Relaxed structures: Hf3ZrO8

In Hf3ZrO8, one Hf atom in 12 (site 2 of 2) was replaced by Si, Y or Ta. All runs used one cell of 48 atoms, in which the atoms and the lattice relaxed.

Si substituting for Hf (site 2 of 2) in Hf3ZrO8 (I-42m), 1 in 12, relaxed in PBE (VASP):
{"group": "I-4m2", "cell": {"a": 7.173, "c": 20.864}, "sites": [["Hf", "2b", 0, 0, 0.5], ["Hf", "2c", 0, 0.5, 0.25], ["Hf", "2d", 0, 0.5, 0.75], ["Hf", "16j", 0.2484, 0.2515, 0.3755], ["O", "8i", 0, 0.2002, 0.9566], ["O", "8i", 0, 0.2301, 0.4481], ["O", "8i", 0, 0.2447, 0.3252], ["O", "8i", 0, 0.2468, 0.8281], ["O", "8i", 0, 0.252, 0.2006], ["O", "8i", 0, 0.2528, 0.7005], ["O", "8i", 0, 0.2884, 0.5744], ["O", "8i", 0, 0.2971, 0.0801], ["Si", "2a", 0, 0, 0], ["Zr", "4e", 0, 0, 0.2499], ["Zr", "4f", 0, 0.5, 0.0041]]}

Y substituting for Hf (site 2 of 2) in Hf3ZrO8 (I-42m), 1 in 12, spin-polarized, relaxed in PBE (VASP):
{"group": "I-4m2", "cell": {"a": 7.231, "c": 20.99}, "sites": [["Hf", "2b", 0, 0, 0.5], ["Hf", "2c", 0, 0.5, 0.25], ["Hf", "2d", 0, 0.5, 0.75], ["Hf", "16j", 0.2478, 0.2507, 0.8746], ["O", "8i", 0, 0.2288, 0.5778], ["O", "8i", 0, 0.2466, 0.8241], ["O", "8i", 0, 0.2492, 0.0779], ["O", "8i", 0, 0.2492, 0.3272], ["O", "8i", 0, 0.252, 0.2023], ["O", "8i", 0, 0.2537, 0.4526], ["O", "8i", 0, 0.2539, 0.7003], ["O", "8i", 0, 0.2674, 0.9449], ["Y", "2a", 0, 0, 0], ["Zr", "4e", 0, 0, 0.251], ["Zr", "4f", 0, 0.5, 0.5]]}

Ta substituting for Hf (site 2 of 2) in Hf3ZrO8 (I-42m), 1 in 12, spin-polarized, relaxed in PBE (VASP):
{"group": "I-4m2", "cell": {"a": 7.196, "c": 20.94}, "sites": [["Hf", "2b", 0, 0, 0.5], ["Hf", "2c", 0, 0.5, 0.25], ["Hf", "2d", 0, 0.5, 0.75], ["Hf", "16j", 0.2494, 0.2504, 0.375], ["O", "8i", 0, 0.2417, 0.9523], ["O", "8i", 0, 0.2432, 0.4505], ["O", "8i", 0, 0.2486, 0.3262], ["O", "8i", 0, 0.2488, 0.8271], ["O", "8i", 0, 0.2518, 0.7013], ["O", "8i", 0, 0.2521, 0.2008], ["O", "8i", 0, 0.2605, 0.5765], ["O", "8i", 0, 0.2613, 0.0765], ["Ta", "2a", 0, 0, 0], ["Zr", "4e", 0, 0, 0.2497], ["Zr", "4f", 0, 0.5, 0.0008]]}
